Relaxed structures: Mg2C3

Films of Mg2C3 with (001) faces were cut to different thicknesses. Each has the bulk's composition, and bare surfaces. The in-plane lattice was held at the bulk's, and all atoms relaxed.

Mg2C3 (Pnnm), relaxed in MS-PBEl (VASP):
{"group": "Pnnm", "cell": {"a": 5.295, "b": 6.454, "c": 3.748}, "sites": [["C", "2a", 0, 0, 0], ["C", "4g", 0.2059, 0.8819, 0], ["Mg", "4g", 0.1068, 0.7082, 0.5]]}

The (001) surface of Mg2C3 (Pnnm), 3.7 Å film, relaxed in HSE06 (our DFT code):
10
Lattice="5.2653 0 0 0 6.3995 0 0 0 14.8545" pbc="T T F"
C 0 0 6.549
C 4.123 0.648 6.595
C 1.142 5.751 6.595
Mg 2.145 1.251 6.727
Mg 3.12 5.148 6.727
Mg 4.778 1.948 8.127
Mg 0.487 4.451 8.127
C 1.491 2.552 8.259
C 2.633 3.2 8.306
C 3.775 3.848 8.259

The (001) surface of Mg2C3 (Pnnm), 3.7 Å film, relaxed in PBEsol (our DFT code):
10
Lattice="5.2678 0 0 0 6.3938 0 0 0 14.8545" pbc="T T F"
C 0 0 6.539
C 4.12 0.659 6.583
C 1.148 5.735 6.583
Mg 2.135 1.254 6.722
Mg 3.133 5.14 6.722
Mg 4.768 1.943 8.133
Mg 0.499 4.451 8.133
C 1.486 2.538 8.272
C 2.634 3.197 8.316
C 3.782 3.856 8.272

The (001) surface of Mg2C3 (Pnnm), 3.7 Å film, relaxed in r2SCAN (our DFT code):
10
Lattice="5.2637 0 0 0 6.4014 0 0 0 14.8545" pbc="T T F"
C 0 0 6.545
C 4.12 0.655 6.59
C 1.144 5.746 6.59
Mg 2.136 1.253 6.722
Mg 3.127 5.149 6.722
Mg 4.768 1.948 8.133
Mg 0.496 4.453 8.133
C 1.488 2.546 8.264
C 2.632 3.201 8.309
C 3.775 3.856 8.264

The (001) surface of Mg2C3 (Pnnm), 3.7 Å film, relaxed in MS-PBEl (VASP):
10
Lattice="5.2943 0 0 0 6.4547 0 0 0 14.8545" pbc="T T F"
C 0 0 6.542
C 4.144 0.656 6.586
C 1.15 5.799 6.586
Mg 2.159 1.259 6.729
Mg 3.136 5.196 6.729
Mg 4.806 1.968 8.125
Mg 0.489 4.486 8.125
C 1.497 2.572 8.269
C 2.647 3.227 8.312
C 3.797 3.883 8.269

The (001) surface of Mg2C3 (Pnnm), 5.6 Å film, relaxed in HSE06 (our DFT code):
15
Lattice="5.2653 0 0 0 6.3995 0 0 0 16.7091" pbc="T T F"
C 0 0 6.474
C 4.144 0.698 6.529
C 1.121 5.701 6.529
Mg 2.119 1.227 6.657
Mg 3.146 5.173 6.657
Mg 4.717 1.793 8.355
C 1.53 2.483 8.355
C 2.633 3.2 8.355
C 3.735 3.917 8.355
Mg 0.548 4.606 8.355
Mg 2.119 1.227 10.053
Mg 3.146 5.173 10.053
C 0 0 10.235
C 4.144 0.698 10.18
C 1.121 5.701 10.18

The (001) surface of Mg2C3 (Pnnm), 5.6 Å film, relaxed in PBEsol (our DFT code):
15
Lattice="5.2678 0 0 0 6.3938 0 0 0 16.7091" pbc="T T F"
C 0 0 6.473
C 4.141 0.708 6.528
C 1.127 5.686 6.528
Mg 2.11 1.229 6.657
Mg 3.158 5.165 6.657
Mg 4.71 1.793 8.355
C 1.52 2.479 8.355
C 2.634 3.197 8.355
C 3.747 3.915 8.355
Mg 0.558 4.601 8.355
Mg 2.11 1.229 10.052
Mg 3.158 5.165 10.052
C 0 0 10.236
C 4.141 0.708 10.181
C 1.127 5.686 10.181

The (001) surface of Mg2C3 (Pnnm), 5.6 Å film, relaxed in r2SCAN (our DFT code):
15
Lattice="5.2637 0 0 0 6.4014 0 0 0 16.7091" pbc="T T F"
C 0 0 6.473
C 4.141 0.706 6.53
C 1.122 5.696 6.53
Mg 2.109 1.23 6.649
Mg 3.155 5.171 6.649
Mg 4.709 1.8 8.355
C 1.527 2.48 8.355
C 2.632 3.201 8.355
C 3.737 3.922 8.355
Mg 0.555 4.601 8.355
Mg 2.109 1.23 10.06
Mg 3.155 5.171 10.06
C 0 0 10.236
C 4.141 0.706 10.179
C 1.122 5.696 10.179

The (001) surface of Mg2C3 (Pnnm), 5.6 Å film, relaxed in MS-PBEl (VASP):
15
Lattice="5.2943 0 0 0 6.4547 0 0 0 16.7091" pbc="T T F"
C 0 0 6.457
C 4.167 0.71 6.512
C 1.127 5.745 6.512
Mg 2.132 1.232 6.649
Mg 3.162 5.223 6.649
Mg 4.744 1.81 8.355
C 1.537 2.501 8.355
C 2.647 3.227 8.355
C 3.757 3.954 8.355
Mg 0.551 4.645 8.355
Mg 2.132 1.232 10.06
Mg 3.162 5.223 10.06
C 4.167 0.71 10.197
C 1.127 5.745 10.197
C 0 0 10.252

The (001) surface of Mg2C3 (Pnnm), 7.4 Å film, relaxed in HSE06 (our DFT code):
20
Lattice="5.2653 0 0 0 6.3995 0 0 0 18.5636" pbc="T T F"
C 0 0 6.496
C 4.143 0.693 6.55
C 1.123 5.706 6.55
Mg 2.121 1.226 6.663
Mg 3.144 5.173 6.663
Mg 4.714 1.832 8.323
C 1.535 2.473 8.329
C 2.633 3.2 8.33
C 3.731 3.927 8.329
Mg 0.552 4.568 8.323
C 0 0 10.233
C 4.167 0.727 10.235
Mg 2.081 1.368 10.24
Mg 3.184 5.032 10.24
C 1.098 5.672 10.235
Mg 4.754 1.973 11.9
Mg 0.511 4.426 11.9
C 1.51 2.507 12.013
C 3.755 3.893 12.013
C 2.633 3.2 12.067

The (001) surface of Mg2C3 (Pnnm), 7.4 Å film, relaxed in PBEsol (our DFT code):
20
Lattice="5.2678 0 0 0 6.3938 0 0 0 18.5636" pbc="T T F"
C 0 0 6.497
C 4.14 0.703 6.552
C 1.128 5.691 6.552
Mg 2.112 1.229 6.665
Mg 3.156 5.165 6.665
Mg 4.707 1.832 8.328
C 1.527 2.466 8.335
C 2.634 3.197 8.337
C 3.741 3.927 8.335
Mg 0.561 4.562 8.328
C 0 0 10.227
C 4.16 0.73 10.229
Mg 2.073 1.365 10.235
Mg 3.195 5.029 10.235
C 1.107 5.663 10.229
Mg 4.745 1.968 11.899
Mg 0.522 4.426 11.899
C 1.506 2.494 12.012
C 3.762 3.899 12.012
C 2.634 3.197 12.066

The (001) surface of Mg2C3 (Pnnm), 7.4 Å film, relaxed in r2SCAN (our DFT code):
20
Lattice="5.2637 0 0 0 6.4014 0 0 0 18.5636" pbc="T T F"
C 0 0 6.495
C 4.139 0.699 6.55
C 1.124 5.702 6.55
Mg 2.111 1.23 6.657
Mg 3.153 5.172 6.657
Mg 4.705 1.836 8.324
C 1.531 2.47 8.332
C 2.632 3.201 8.333
C 3.733 3.931 8.332
Mg 0.559 4.566 8.324
C 0 0 10.23
C 4.163 0.731 10.231
Mg 2.073 1.365 10.239
Mg 3.191 5.036 10.239
C 1.101 5.671 10.231
Mg 4.743 1.971 11.906
Mg 0.521 4.43 11.906
C 1.508 2.501 12.013
C 3.756 3.9 12.013
C 2.632 3.201 12.069

The (001) surface of Mg2C3 (Pnnm), 7.4 Å film, relaxed in MS-PBEl (VASP):
20
Lattice="5.2943 0 0 0 6.4547 0 0 0 18.5636" pbc="T T F"
C 0 0 6.474
C 4.165 0.704 6.529
C 1.129 5.751 6.529
Mg 2.134 1.232 6.647
Mg 3.16 5.223 6.647
Mg 4.74 1.851 8.316
C 1.543 2.489 8.321
C 2.647 3.227 8.322
C 3.751 3.966 8.321
Mg 0.554 4.603 8.316
C 0 0 10.241
C 4.19 0.738 10.242
Mg 2.093 1.376 10.247
Mg 3.202 5.079 10.247
C 1.104 5.716 10.242
Mg 4.781 1.996 11.916
Mg 0.513 4.459 11.916
C 1.518 2.523 12.035
C 3.776 3.931 12.035
C 2.647 3.227 12.09

The (001) surface of Mg2C3 (Pnnm), 9.3 Å film, relaxed in HSE06 (our DFT code):
25
Lattice="5.2653 0 0 0 6.3995 0 0 0 20.4181" pbc="T T F"
C 0 0 6.484
C 4.143 0.694 6.539
C 1.122 5.705 6.539
Mg 2.121 1.226 6.66
Mg 3.145 5.174 6.66
Mg 4.712 1.83 8.319
C 1.536 2.471 8.337
C 2.633 3.2 8.337
C 3.729 3.928 8.337
Mg 0.553 4.57 8.319
C 0 0 10.209
C 4.181 0.753 10.209
Mg 2.07 1.335 10.209
Mg 3.196 5.064 10.209
C 1.084 5.646 10.209
Mg 4.712 1.83 12.099
C 1.536 2.471 12.081
C 2.633 3.2 12.081
C 3.729 3.928 12.081
Mg 0.553 4.57 12.099
Mg 2.121 1.226 13.758
Mg 3.145 5.174 13.758
C 0 0 13.934
C 4.143 0.694 13.88
C 1.122 5.705 13.88

The (001) surface of Mg2C3 (Pnnm), 9.3 Å film, relaxed in PBEsol (our DFT code):
25
Lattice="5.2678 0 0 0 6.3938 0 0 0 20.4181" pbc="T T F"
C 0 0 6.488
C 4.14 0.704 6.543
C 1.128 5.69 6.543
Mg 2.111 1.228 6.665
Mg 3.157 5.165 6.665
Mg 4.706 1.829 8.326
C 1.528 2.466 8.345
C 2.634 3.197 8.345
C 3.74 3.928 8.345
Mg 0.562 4.564 8.326
C 0 0 10.209
C 4.175 0.757 10.209
Mg 2.063 1.333 10.209
Mg 3.205 5.061 10.209
C 1.093 5.636 10.209
Mg 4.706 1.829 12.092
C 1.528 2.466 12.073
C 2.634 3.197 12.073
C 3.74 3.928 12.073
Mg 0.562 4.564 12.092
Mg 2.111 1.228 13.753
Mg 3.157 5.165 13.753
C 0 0 13.93
C 4.14 0.704 13.876
C 1.128 5.69 13.876

The (001) surface of Mg2C3 (Pnnm), 9.3 Å film, relaxed in r2SCAN (our DFT code):
25
Lattice="5.2637 0 0 0 6.4014 0 0 0 20.4181" pbc="T T F"
C 0 0 6.483
C 4.14 0.701 6.539
C 1.124 5.701 6.539
Mg 2.11 1.229 6.654
Mg 3.153 5.172 6.654
Mg 4.704 1.833 8.321
C 1.532 2.469 8.339
C 2.632 3.201 8.339
C 3.732 3.932 8.339
Mg 0.56 4.568 8.321
C 0 0 10.209
C 4.176 0.756 10.209
Mg 2.062 1.335 10.209
Mg 3.202 5.066 10.209
C 1.088 5.646 10.209
Mg 4.704 1.833 12.097
C 1.532 2.469 12.079
C 2.632 3.201 12.079
C 3.732 3.932 12.079
Mg 0.56 4.568 12.097
Mg 2.11 1.229 13.764
Mg 3.153 5.172 13.764
C 0 0 13.935
C 4.14 0.701 13.879
C 1.124 5.701 13.879

The (001) surface of Mg2C3 (Pnnm), 9.3 Å film, relaxed in MS-PBEl (VASP):
25
Lattice="5.2943 0 0 0 6.4547 0 0 0 20.4181" pbc="T T F"
C 0 0 6.453
C 4.166 0.705 6.508
C 1.129 5.749 6.508
Mg 2.134 1.231 6.637
Mg 3.161 5.223 6.637
Mg 4.738 1.849 8.303
C 1.544 2.488 8.323
C 2.647 3.227 8.322
C 3.75 3.967 8.323
Mg 0.556 4.606 8.303
C 0 0 10.209
C 4.206 0.768 10.209
Mg 2.081 1.342 10.209
Mg 3.213 5.113 10.209
C 1.088 5.687 10.209
Mg 4.738 1.849 12.115
C 1.544 2.488 12.095
C 2.647 3.227 12.096
C 3.75 3.967 12.095
Mg 0.556 4.606 12.115
Mg 2.134 1.231 13.781
Mg 3.161 5.223 13.781
C 4.166 0.705 13.91
C 1.129 5.749 13.91
C 0 0 13.965
